Relaxed structures: Ti7MoC4

One point defect at a time was put into Ti7MoC4: C vacancy (next to 6 Ti); Ti vacancy (site 2 of 3); Ti interstitial. The perfect cell has 24 atoms. Its lattice was held, and the atoms relaxed.

Ti7MoC4 (R3m), relaxed in r2SCAN:
{"group": "R3m", "cell": {"a": 6.058, "c": 14.782}, "sites": [["C", "3a", 0, 0, 0.1243], ["C", "9b", 0.0007, 0.5003, 0.6254], ["Mo", "3a", 0, 0, 0.8798], ["Ti", "3a", 0, 0, 0.3679], ["Ti", "9b", 0.011, 0.5055, 0.8756], ["Ti", "9b", 0.171, 0.342, 0.7084]]}

Ti7MoC4 (R3m), relaxed in PBEsol:
{"group": "R3m", "cell": {"a": 6.01, "c": 14.669}, "sites": [["C", "3a", 0, 0, 0.1243], ["C", "9b", 0.0008, 0.5004, 0.6252], ["Mo", "3a", 0, 0, 0.8799], ["Ti", "3a", 0, 0, 0.3683], ["Ti", "9b", 0.0104, 0.5052, 0.8755], ["Ti", "9b", 0.1705, 0.341, 0.7085]]}

Ti7MoC4 (R3m), relaxed in r2SCAN+SOC:
{"group": "R3m", "cell": {"a": 6.058, "c": 14.786}, "sites": [["C", "3a", 0, 0, 0.1242], ["C", "9b", 0.0007, 0.5003, 0.6254], ["Mo", "3a", 0, 0, 0.8798], ["Ti", "3a", 0, 0, 0.3679], ["Ti", "9b", 0.0112, 0.5056, 0.8757], ["Ti", "9b", 0.1711, 0.3421, 0.7083]]}

A neutral C vacancy (next to 6 Ti) in Ti7MoC4 (R3m), 24-atom cell, relaxed in r2SCAN:
{"group": "R3m", "cell": {"a": 6.058, "c": 29.565}, "sites": [["C", "3a", 0, 0, 0.9378], ["C", "9b", 0.0007, 0.5004, 0.6887], ["C", "9b", 0.0013, 0.5007, 0.1858], ["Mo", "3a", 0, 0, 0.0628], ["Mo", "3a", 0, 0, 0.5565], ["Ti", "3a", 0, 0, 0.3184], ["Ti", "3a", 0, 0, 0.8139], ["Ti", "9b", 0.0016, 0.5008, 0.0634], ["Ti", "9b", 0.0045, 0.5022, 0.8114], ["Ti", "9b", 0.0143, 0.5071, 0.561], ["Ti", "9b", 0.1734, 0.3467, 0.6473]]}

A neutral C vacancy (next to 6 Ti) in Ti7MoC4 (R3m), 24-atom cell, relaxed in PBEsol:
{"group": "R3m", "cell": {"a": 6.01, "c": 29.338}, "sites": [["C", "3a", 0, 0, 0.9378], ["C", "9b", 0.0007, 0.5003, 0.6888], ["C", "9b", 0.0014, 0.5007, 0.1858], ["Mo", "3a", 0, 0, 0.0625], ["Mo", "3a", 0, 0, 0.5568], ["Ti", "3a", 0, 0, 0.3181], ["Ti", "3a", 0, 0, 0.8139], ["Ti", "9b", 0.002, 0.501, 0.0635], ["Ti", "9b", 0.0049, 0.5024, 0.8113], ["Ti", "9b", 0.0135, 0.5067, 0.5611], ["Ti", "9b", 0.1727, 0.3455, 0.6472]]}

A neutral C vacancy (next to 6 Ti) in Ti7MoC4 (R3m), 24-atom cell, relaxed in r2SCAN+SOC:
{"group": "R3m", "cell": {"a": 6.058, "c": 29.573}, "sites": [["C", "3a", 0, 0, 0.9378], ["C", "9b", 0.0007, 0.5004, 0.6887], ["C", "9b", 0.0014, 0.5007, 0.1857], ["Mo", "3a", 0, 0, 0.0628], ["Mo", "3a", 0, 0, 0.5564], ["Ti", "3a", 0, 0, 0.3185], ["Ti", "3a", 0, 0, 0.8139], ["Ti", "9b", 0.0016, 0.5008, 0.0634], ["Ti", "9b", 0.0046, 0.5023, 0.8114], ["Ti", "9b", 0.0144, 0.5072, 0.5609], ["Ti", "9b", 0.1735, 0.347, 0.6474]]}

A neutral Ti vacancy (site 2 of 3) in Ti7MoC4 (R3m), 24-atom cell, relaxed in r2SCAN:
{"group": "R3m", "cell": {"a": 6.058, "c": 29.565}, "sites": [["C", "3a", 0, 0, 0.4373], ["C", "3a", 0, 0, 0.9387], ["C", "9b", 0.0091, 0.5045, 0.6881], ["C", "9b", 0.1675, 0.335, 0.5204], ["Mo", "3a", 0, 0, 0.0624], ["Mo", "3a", 0, 0, 0.5593], ["Ti", "3a", 0, 0, 0.8157], ["Ti", "9b", 0.016, 0.508, 0.5623], ["Ti", "9b", 0.0196, 0.5098, 0.0596], ["Ti", "9b", 0.172, 0.344, 0.1461], ["Ti", "9b", 0.1723, 0.3447, 0.6471]]}

A neutral Ti vacancy (site 2 of 3) in Ti7MoC4 (R3m), 24-atom cell, relaxed in PBEsol:
{"group": "R3m", "cell": {"a": 6.01, "c": 29.338}, "sites": [["C", "3a", 0, 0, 0.4373], ["C", "3a", 0, 0, 0.9387], ["C", "9b", 0.0077, 0.5039, 0.6879], ["C", "9b", 0.1674, 0.3348, 0.5206], ["Mo", "3a", 0, 0, 0.0618], ["Mo", "3a", 0, 0, 0.5592], ["Ti", "3a", 0, 0, 0.8156], ["Ti", "9b", 0.0147, 0.5073, 0.5626], ["Ti", "9b", 0.018, 0.509, 0.0599], ["Ti", "9b", 0.1714, 0.3429, 0.6468], ["Ti", "9b", 0.1714, 0.3429, 0.146]]}

A neutral Ti vacancy (site 2 of 3) in Ti7MoC4 (R3m), 24-atom cell, relaxed in r2SCAN+SOC:
{"group": "R3m", "cell": {"a": 6.058, "c": 29.573}, "sites": [["C", "3a", 0, 0, 0.4373], ["C", "3a", 0, 0, 0.9387], ["C", "9b", 0.0091, 0.5046, 0.6881], ["C", "9b", 0.1675, 0.335, 0.5204], ["Mo", "3a", 0, 0, 0.0624], ["Mo", "3a", 0, 0, 0.5593], ["Ti", "3a", 0, 0, 0.8157], ["Ti", "9b", 0.016, 0.508, 0.5623], ["Ti", "9b", 0.0197, 0.5099, 0.0595], ["Ti", "9b", 0.1721, 0.3442, 0.1461], ["Ti", "9b", 0.1723, 0.3447, 0.6471]]}

A neutral Ti interstitial in Ti7MoC4 (R3m), 24-atom cell, relaxed in r2SCAN:
25
Lattice="3.0288 -5.246 0 3.0288 5.246 0 -3.0288 -1.7487 9.855" pbc="T T T"
Ti 3.029 -1.571 0.58
Ti 3.029 3.675 0.556
Ti 1.476 1.051 0.684
Ti 4.582 1.051 0.684
C 0 0.128 1.794
Ti 1.358 -0.946 2.867
Ti 4.7 -0.946 2.867
Ti 3.029 -3.597 3.195
Mo 3.029 1.584 3.157
C 0 -1.893 4.233
C 1.454 -4.582 4.359
Ti 3.029 -1.035 4.448
C 1.574 0.664 4.359
Ti 0 -0.177 5.393
Ti 1.452 -2.774 5.558
Ti 1.577 2.472 5.558
Ti 3.029 0.094 6.118
C 0 -3.301 6.911
Ti 1.483 -4.14 8.141
Ti 0 -1.603 8.059
Ti 1.546 1.106 8.141
Mo 3.029 -1.583 8.21
C 0 -5.064 9.33
C -1.476 -2.402 9.302
C 1.476 -2.402 9.302

A neutral Ti interstitial in Ti7MoC4 (R3m), 24-atom cell, relaxed in PBEsol:
25
Lattice="3.0051 -5.205 0 3.0051 5.205 0 -3.0051 -1.735 9.7793" pbc="T T T"
Ti 3.005 -1.559 0.582
Ti 3.005 3.642 0.556
Ti 1.469 1.046 0.675
Ti 4.541 1.046 0.675
C 0 0.131 1.776
Ti 1.348 -0.946 2.841
Ti 4.662 -0.946 2.841
Mo 3.005 1.568 3.135
Ti 3.005 -3.577 3.175
C 0 -1.88 4.2
C 1.438 -4.553 4.328
C 1.567 0.652 4.328
Ti 3.005 -1.042 4.406
Ti 0 -0.18 5.364
Ti 1.444 -2.749 5.518
Ti 1.561 2.456 5.518
Ti 3.005 0.115 6.067
C 0 -3.26 6.867
Ti 0 -1.577 8.003
Ti 1.475 -4.108 8.076
Mo 3.005 -1.568 8.134
Ti 1.53 1.097 8.076
C -1.469 -2.384 9.231
C 1.469 -2.384 9.231
C 0 -5.024 9.251

A neutral Ti interstitial in Ti7MoC4 (R3m), 24-atom cell, relaxed in r2SCAN+SOC:
25
Lattice="3.0292 -5.2468 0 3.0292 5.2468 0 -3.0292 -1.7489 9.8575" pbc="T T T"
Ti 3.029 -1.571 0.58
Ti 3.029 3.675 0.557
Ti 1.476 1.05 0.683
Ti 4.583 1.05 0.683
C 0 0.129 1.795
Ti 1.358 -0.944 2.868
Ti 4.701 -0.944 2.868
Ti 3.029 -3.597 3.195
Mo 3.029 1.586 3.159
C 0 -1.893 4.235
C 1.455 -4.581 4.36
Ti 3.029 -1.035 4.447
C 1.574 0.666 4.36
Ti 0 -0.176 5.394
Ti 1.453 -2.774 5.561
Ti 1.577 2.472 5.561
Ti 3.029 0.094 6.118
C 0 -3.303 6.912
Ti 1.483 -4.141 8.143
Ti 0 -1.604 8.061
Ti 1.546 1.105 8.143
Mo 3.029 -1.584 8.213
C 0 -5.066 9.333
C -1.477 -2.403 9.305
C 1.477 -2.403 9.305
